Fe6CoMn2Ni3 (P4mm)

Fe6CoMn2Ni3 was modelled from Fe6CoPt2Ni3 (P4mm; itself made from NiFe by substitution) by replacing Pt by Mn.

We optimised the atoms and lattice with plane-wave PBEsol in VASP, keeping the symmetry. We then ran r2SCAN (VASP) on the result. For comparison we relaxed it with the machine-learned potential PET-OMat-S.

Computing times, on virtual CPUs of a shared Intel Xeon server
Method | k-points | One run
PBEsol (VASP) | 12×12×2 | 8.9 min on 16 CPUs
r2SCAN (VASP) | 12×12×2 | 20 min on 8 CPUs
PET-OMat-S | n/a | under 1 s on 1 CPU
One run is the wall time to compute the 12-atom cell from scratch, at fixed geometry with those k-points, plus any analysis of its bands, orbitals and charges, which differs between methods.

The formation energy's elemental references include antiferromagnetic fcc Mn. The density of states is a broadened average over interpolated bands, and can be 20% or more from the value at the Fermi level itself. The spins were started parallel, and another order may lie lower.

Property | Method and value
Formation energy (eV/atom) | PET-OMat-S gives −0.008
Spin moment per atom (μB) | r2SCAN gives 2.14
Volume per atom (Å³) | PET-OMat-S gives 11.17
Bulk modulus (GPa) | PET-OMat-S gives 157
Density of states within 0.4 eV of E_F (states/eV per atom) | r2SCAN gives 0.78

At 0 K, PET-OMat-S finds no imaginary vibration at the zone centre.

The crystal is tetragonal (P4mm). Its primitive cell in POSCAR format:
Fe6CoMn2Ni3
1.0
2.4537 0 0
0 2.4537 0
0 0 21.1134
Fe Co Ni Mn
6 1 3 2
Direct
0 0 0.999
0 0 0.1662
0 0 0.3345
0 0 0.5025
0 0 0.6668
0 0 0.8309
0.5 0.5 0.0825
0.5 0.5 0.2504
0.5 0.5 0.4188
0.5 0.5 0.9145
0.5 0.5 0.5858
0.5 0.5 0.7481